Pd5Cd (Cmmm)

Pd5Cd was derived from Pd5Zn (Cmmm) by replacing Zn by Cd.

Method
Structure relaxed by r2SCAN in a DFT program. Relaxed separately: the hybrid HSE06, PBEsol and the machine-learned potential PET-OMat-S.

Computing times, on virtual CPUs of a shared AMD EPYC server
Method | k-points | One run
r2SCAN | 11×11×10 | 85 s on 1 CPU
PBEsol | 11×11×10 | 82 s on 1 CPU
HSE06 | 9×9×8 | 40 s on 8 CPUs
PET-OMat-S | n/a | under 1 s on 1 CPU
One run is the wall time to compute the 6-atom cell from scratch, at fixed geometry with those k-points, plus any analysis of its bands, orbitals and charges, which differs between methods.

HSE06 tends to make a metal's bands too wide and its moments too large, so a GGA is often nearer to measurement. The density of states is a broadened average over interpolated bands, and can be 20% or more from the value at the Fermi level itself.

Properties
Property | r2SCAN | HSE06 | PBEsol | PET-OMat-S
Formation energy (eV/atom) | −0.213 | −0.284 | −0.182 | −0.182
Volume per atom (Å³) | 15.52 | 15.59 | 15.13 | 16.01
Bulk modulus (GPa) | n/a | n/a | 180 | 142
Density of states at E_F (states/eV per atom) | 1.05 | 0.62 | 1.14 | n/a
Shear modulus (GPa) | n/a | n/a | 56 | 38
Debye temperature from elasticity (K) | n/a | n/a | 295 | 246
Highest phonon at Γ (cm⁻¹) | 202 | n/a | 213 | 194

It has no band gap in r2SCAN, and the states at the Fermi level are mainly Pd d. It has none in HSE06 either.

Stability
At 0 K, r2SCAN finds no imaginary vibration at the zone centre.

Structure
The crystal is orthorhombic (Cmmm). Its primitive cell in extended XYZ format, in Å:
6
Lattice="1.9477 -5.9893 0 1.9477 5.9893 0 0 0 3.9919" pbc="T T T"
Cd 1.948 0 1.996
Pd 0 0 0
Pd 1.948 -2.019 0
Pd 1.948 2.019 0
Pd 1.948 -3.973 1.996
Pd 1.948 3.973 1.996